Pr2YFe13C2 (P6/mmm)

The starting structure is that of Y3Co13B2 (P6/mmm), with the Y on one of its sites replaced by Pr, Co replaced by Fe, and B replaced by C.

Method
VASP relaxed the atoms and the lattice in PBE, with PBE PAW potentials (C, Fe_pv, Y_sv, Pr_3), a 520 eV cutoff, Gaussian smearing of 0.1 eV and 6×6×3 k-points along the computed cell's own vectors. The spins are collinear and spin–orbit coupling is left out, so no moment has an orbital part. An atom's moment is the part within a sphere round it, so the atoms' moments needn't add up to the cell's. In a test, such moments on V to Ni lay typically 0.2 to 0.4 μB from measured ordered moments.

Computing times, on virtual CPUs of a shared Intel Xeon server
Method | k-points | Work | Runs | Total CPU time
PBE (VASP) | 6×6×3 | 1 cell of 18 atoms, relaxed | 5 | 17 h
A total includes any relaxation, mostly from another method's geometry, and further runs for band edges, spin states, other properties or references, whose cells and meshes can differ.

The 4f electrons of Pr are frozen in the core, as in Pr³⁺, so no computed moment includes theirs. By Hund's rules the free ion has 3.2 μB, from spin and orbit together, and a crystal's field can lower that. The PBE formation energy is against the pure elements, each relaxed by the same method, and has no fitted corrections. In a test on known compounds, such values lay typically 0.05 eV per atom from measured enthalpies, and over 0.18 in one case of ten. It doesn't show whether the crystal is stable against other compounds.

Structure
The crystal is hexagonal, P6/mmm (No. 191), with a = 5.118 Å, c = 10.812 Å. These and the sites are of the conventional cell, and the computed one has 18 atoms.

Element | Site | Position | Spin moment in PBE, without the 4f electrons of Pr (μB)
C | 2c | 1/3, 2/3, 0 | −0.08
Fe | 6i | 0, 1/2, 0.1243 | 1.62
Fe | 4h | 1/3, 2/3, 0.3127 | 2.48
Fe | 3g | 0, 1/2, 1/2 | 2.32
Y | 1a | 0, 0, 0 | −0.32
Pr | 2e | 0, 0, 0.3197 | −0.24

Results
Property | Method and value
Net spin moment of the 18-atom cell, without the 4f electrons of Pr | PBE gives 24.71 μB
Formation energy | PBE gives −0.025 eV/atom
Volume | PBE gives 13.62 Å³ per atom

In PBE the state given has parallel spins, and no gap or one of under 0.1 eV. Its spins started with sizes of 3 μB on Fe. The crystal was first relaxed from a start with parallel spins, and one other pattern of signs was then tried at that geometry. That ended with much the same moments as the first. An order that wasn't tried may lie lower. The relaxation kept the symmetry of the atoms and their starting spins. Any distortions of under 0.02 Å were then averaged out.